Computed properties of AuCrSSe (R3m)

AuCrSSe was modelled from CuCrSSe (R3m; itself made from AgCrSe2 by substitution) by replacing Cu by Au.

GPAW relaxed the cell in PBEsol, with GPAW's PBE PAW data sets, plane waves to 550 eV, Gaussian smearing of 0.02 eV. That geometry also served for PBEsol+U (VASP; U = 3 eV on Cr d, U = 4 eV on Cu d). A copy was also relaxed with the machine-learned potential MACE-MPA-0.

Computing times, on virtual CPUs of a shared server
Method | k-points | One run
PBEsol (GPAW) | 9×9×9 | 3.7 min on 4 CPUs
PBEsol+U (VASP) | 9×9×9 | not given
r2SCAN (VASP) | 9×9×9 | not given
MACE-MPA-0 | n/a | under 1 s on 1 CPU
One run is the wall time to compute the 4-atom cell from scratch, at fixed geometry with those k-points, plus any analysis of its bands, orbitals and charges, which differs between methods.

A machine-learned potential finds that this structure, once disturbed, distorts and gains at least 110 meV per atom. The formation energy's elemental references include the S8 molecule. The spins were started parallel, and another order may lie lower.

The crystal is trigonal (R3m). Its primitive cell in fractional coordinates:
a, b, c = 3.587, 3.587, 7.052 Å; α, β, γ = 104.74°, 90°, 120°
S 0.2712 0.5423 0.8135
Cr 0.9952 0.9904 0.9855
Au 0.1564 0.3127 0.4691
Se 0.7331 0.4662 0.1993

Cr has 3 S at 2.37 and 3 Se at 2.52 Å; Au has 1 S at 2.32 and 3 Se at 2.76 Å.

Band gap (eV): PBEsol gives 0.12, PBEsol+U gives 0.21
Formation energy (eV/atom): PBEsol gives −0.285, MACE-MPA-0 gives −0.306
Spin moment per atom (μB): PBEsol gives 0.75, PBEsol+U gives 0.75
Volume per atom (Å³): PBEsol gives 18.78, MACE-MPA-0 gives 19.83

The PBEsol gap is so narrow that the bands may be crossed or inverted. r2SCAN in the program VASP disagrees on the band gap, giving 0.58 eV.

At 0 K, MACE-MPA-0 finds a vibration that is very soft or unstable.